Relaxed structures: Ti2Sn2S7Se

Sheets with different numbers of (100) layers were taken from layered Ti2Sn2S7Se, stacked as in the bulk. Indices refer to the conventional cell of the ordered crystal (Cm). Each sheet stands free in vacuum, and its atoms and in-plane lattice relaxed.

A sheet of Ti2Sn2S7Se (Cm), 1 layer, relaxed in PBE+D3(BJ) (VASP):
12
Lattice="6.2782 0 0 0 7.0281 0 0 0 15.9828" pbc="T T F"
S 5.229 0 6.471
S 1.993 1.771 6.498
S 5.25 3.514 6.503
S 1.993 5.257 6.498
Ti 6.215 1.725 7.797
Ti 6.215 5.303 7.797
Sn 3.032 0 8.023
Sn 3.063 3.514 8.053
S 0.849 0 9.331
S 4.279 1.734 9.39
S 4.279 5.294 9.39
Se 0.84 3.514 9.522

A sheet of Ti2Sn2S7Se (Cm), 2 layers, relaxed in PBE+D3(BJ) (VASP):
24
Lattice="6.2683 0 0 0 7.0372 0 0 0 21.5771" pbc="T T F"
S 5.228 0 6.415
S 1.951 1.765 6.412
S 5.256 3.519 6.433
S 1.951 5.272 6.412
Ti 6.174 1.724 7.799
Ti 6.174 5.313 7.799
Sn 3.026 0 7.895
Sn 3.068 3.519 7.891
S 0.852 0 9.266
S 4.216 1.742 9.311
S 4.216 5.295 9.311
Se 0.858 3.519 9.434
S 5.12 3.519 12.147
S 5.145 0 12.178
S 1.896 1.734 12.164
S 1.896 5.303 12.164
Ti 6.115 1.787 13.457
Ti 6.115 5.25 13.457
Sn 2.948 0 13.744
Sn 2.919 3.519 13.689
S 0.744 3.519 14.997
S 4.167 1.787 15.052
S 4.167 5.25 15.052
Se 0.722 0 15.198
